Relaxed structures: MgEr

In MgEr, every Er atom was replaced by Sc or Cd. Each began in the structure of MgEr, and the atoms and the lattice relaxed within its symmetry.

MgEr (Pm-3m), spin-polarized, relaxed in PBEsol (our DFT code):
{"group": "Pm-3m", "cell": {"a": 3.798}, "sites": [["Er", "1b", 0.5, 0.5, 0.5], ["Mg", "1a", 0, 0, 0]]}

MgEr (Pm-3m), spin-polarized, relaxed in PBEsol+U (VASP) (doubtful):
{"group": "Pm-3m", "cell": {"a": 3.727}, "sites": [["Er", "1b", 0.5, 0.5, 0.5], ["Mg", "1a", 0, 0, 0]]}

MgEr (Pm-3m), spin-polarized, relaxed in r2SCAN (VASP) (doubtful):
{"group": "Pm-3m", "cell": {"a": 3.787}, "sites": [["Er", "1b", 0.5, 0.5, 0.5], ["Mg", "1a", 0, 0, 0]]}

MgSc (Pm-3m), relaxed in PBEsol+U (VASP):
{"group": "Pm-3m", "cell": {"a": 3.564}, "sites": [["Mg", "1a", 0, 0, 0], ["Sc", "1b", 0.5, 0.5, 0.5]]}

MgCd (Pm-3m), unstable to distortion according to a learned potential, relaxed in PBEsol (our DFT code):
{"group": "Pm-3m", "cell": {"a": 3.453}, "sites": [["Cd", "1b", 0.5, 0.5, 0.5], ["Mg", "1a", 0, 0, 0]]}

MgCd (Pm-3m), unstable to distortion according to a learned potential, relaxed in PBEsol+U (VASP):
{"group": "Pm-3m", "cell": {"a": 3.453}, "sites": [["Cd", "1b", 0.5, 0.5, 0.5], ["Mg", "1a", 0, 0, 0]]}

MgSc (Pm-3m), held on the lattice of MgEr, relaxed in PBEsol (our DFT code):
{"group": "Pm-3m", "cell": {"a": 3.798}, "sites": [["Mg", "1a", 0, 0, 0], ["Sc", "1b", 0.5, 0.5, 0.5]]}

MgSc (Pm-3m), held on the lattice of MgEr, relaxed in PBEsol+U (VASP):
{"group": "Pm-3m", "cell": {"a": 3.726}, "sites": [["Mg", "1a", 0, 0, 0], ["Sc", "1b", 0.5, 0.5, 0.5]]}

MgSc (Pm-3m), held on the lattice of MgEr, relaxed in r2SCAN (VASP):
{"group": "Pm-3m", "cell": {"a": 3.787}, "sites": [["Mg", "1a", 0, 0, 0], ["Sc", "1b", 0.5, 0.5, 0.5]]}
